Relaxed structures: LiAgTa2O6

Biaxial strain was applied to LiAgTa2O6 in the (0001) plane. Positive strain is tensile. The atoms and the rest of the lattice relaxed, so that the only stress is the imposed one.

LiAgTa2O6 (R32), unstable to distortion according to a learned potential, relaxed in PBE (GPAW):
{"group": "R32", "cell": {"a": 5.418, "c": 13.93}, "sites": [["Ag", "3a", 0, 0, 0], ["Li", "3b", 0, 0, 0.5], ["O", "9d", 0, 0.5695, 0], ["O", "9e", 0, 0.3946, 0.5], ["Ta", "6c", 0, 0, 0.2482]]}

LiAgTa2O6 (R32), -1.5% biaxial strain in the (0001) plane, relaxed in PBEsol (VASP):
{"group": "R32", "cell": {"a": 5.269, "c": 13.983}, "sites": [["Ag", "3b", 0, 0, 0.5], ["Li", "3a", 0, 0, 0], ["O", "9d", 0, 0.3829, 0], ["O", "9e", 0, 0.575, 0.5], ["Ta", "6c", 0, 0, 0.2523]]}

LiAgTa2O6 (R32), +1.5% biaxial strain in the (0001) plane, relaxed in PBEsol (VASP):
{"group": "R32", "cell": {"a": 5.429, "c": 13.604}, "sites": [["Ag", "3b", 0, 0, 0.5], ["Li", "3a", 0, 0, 0], ["O", "9d", 0, 0.3975, 0], ["O", "9e", 0, 0.5732, 0.5], ["Ta", "6c", 0, 0, 0.2517]]}

LiAgTa2O6 (R32), +3% biaxial strain in the (0001) plane, relaxed in PBEsol (VASP):
{"group": "R32", "cell": {"a": 5.51, "c": 13.435}, "sites": [["Ag", "3a", 0, 0, 0], ["Li", "3b", 0, 0, 0.5], ["O", "9d", 0, 0.5706, 0], ["O", "9e", 0, 0.4067, 0.5], ["Ta", "6c", 0, 0, 0.2486]]}

LiAgTa2O6 (R32), +3% biaxial strain in the (0001) plane, relaxed in PBE (GPAW):
{"group": "R32", "cell": {"a": 5.581, "c": 13.595}, "sites": [["Ag", "3a", 0, 0, 0], ["Li", "3b", 0, 0, 0.5], ["O", "9d", 0, 0.5638, 0], ["O", "9e", 0, 0.4127, 0.5], ["Ta", "6c", 0, 0, 0.2488]]}

LiAgTa2O6 (R32), +3% biaxial strain in the (0001) plane, other dimensions held, relaxed in PBEsol (VASP):
{"group": "R32", "cell": {"a": 5.51, "c": 13.788}, "sites": [["Ag", "3a", 0, 0, 0], ["Li", "3b", 0, 0, 0.5], ["O", "9d", 0, 0.5667, 0], ["O", "9e", 0, 0.4132, 0.5], ["Ta", "6c", 0, 0, 0.2489]]}
